Relaxed structures: CoAu2Ga2

In CoAu2Ga2, a fraction x of the Co atoms was replaced by Ni. Every composition used one cell of 15 atoms with 3 of these sites, and the atoms and the lattice relaxed.

CoAu2Ga2 (P3m1), spin-polarized, relaxed in r2SCAN:
{"group": "P3m1", "cell": {"a": 4.359, "c": 5.142}, "sites": [["Au", "1a", 0, 0, 0.0935], ["Au", "1c", "2/3", "1/3", 0.8107], ["Co", "1b", "1/3", "2/3", 0.1438], ["Ga", "1b", "1/3", "2/3", 0.6292], ["Ga", "1c", "2/3", "1/3", 0.3228]]}

Co2NiAu6Ga6 (R3), relaxed in PBEsol:
{"group": "R3", "cell": {"a": 7.365, "c": 15.562}, "sites": [["Au", "9b", 0.0046, 0.3354, 0.3983], ["Au", "9b", 0.0053, 0.6686, 0.9784], ["Co", "3a", 0, 0, 0.6121], ["Co", "3a", 0, 0, 0.9435], ["Ga", "3a", 0, 0, 0.1142], ["Ga", "3a", 0, 0, 0.4592], ["Ga", "3a", 0, 0, 0.7909], ["Ga", "9b", 0.0007, 0.3397, 0.228], ["Ni", "3a", 0, 0, 0.2658]]}

CoNi2Au6Ga6 (R3), relaxed in PBEsol:
{"group": "R3", "cell": {"a": 7.375, "c": 15.564}, "sites": [["Au", "9b", 0.0005, 0.6621, 0.9786], ["Au", "9b", 0.0014, 0.3388, 0.3988], ["Co", "3a", 0, 0, 0.9483], ["Ga", "3a", 0, 0, 0.1185], ["Ga", "3a", 0, 0, 0.4486], ["Ga", "3a", 0, 0, 0.7949], ["Ga", "9b", 0.0002, 0.3269, 0.8952], ["Ni", "3a", 0, 0, 0.271], ["Ni", "3a", 0, 0, 0.6009]]}

NiAu2Ga2 (P3m1), relaxed in r2SCAN:
{"group": "P3m1", "cell": {"a": 4.252, "c": 5.305}, "sites": [["Au", "1a", 0, 0, 0.0635], ["Au", "1b", "1/3", "2/3", 0.7987], ["Ga", "1b", "1/3", "2/3", 0.3133], ["Ga", "1c", "2/3", "1/3", 0.6345], ["Ni", "1c", "2/3", "1/3", 0.19]]}

NiAu2Ga2 (P3m1), relaxed in PBEsol:
{"group": "P3m1", "cell": {"a": 4.257, "c": 5.201}, "sites": [["Au", "1a", 0, 0, 0.0635], ["Au", "1c", "2/3", "1/3", 0.803], ["Ga", "1b", "1/3", "2/3", 0.6385], ["Ga", "1c", "2/3", "1/3", 0.3143], ["Ni", "1b", "1/3", "2/3", 0.1807]]}
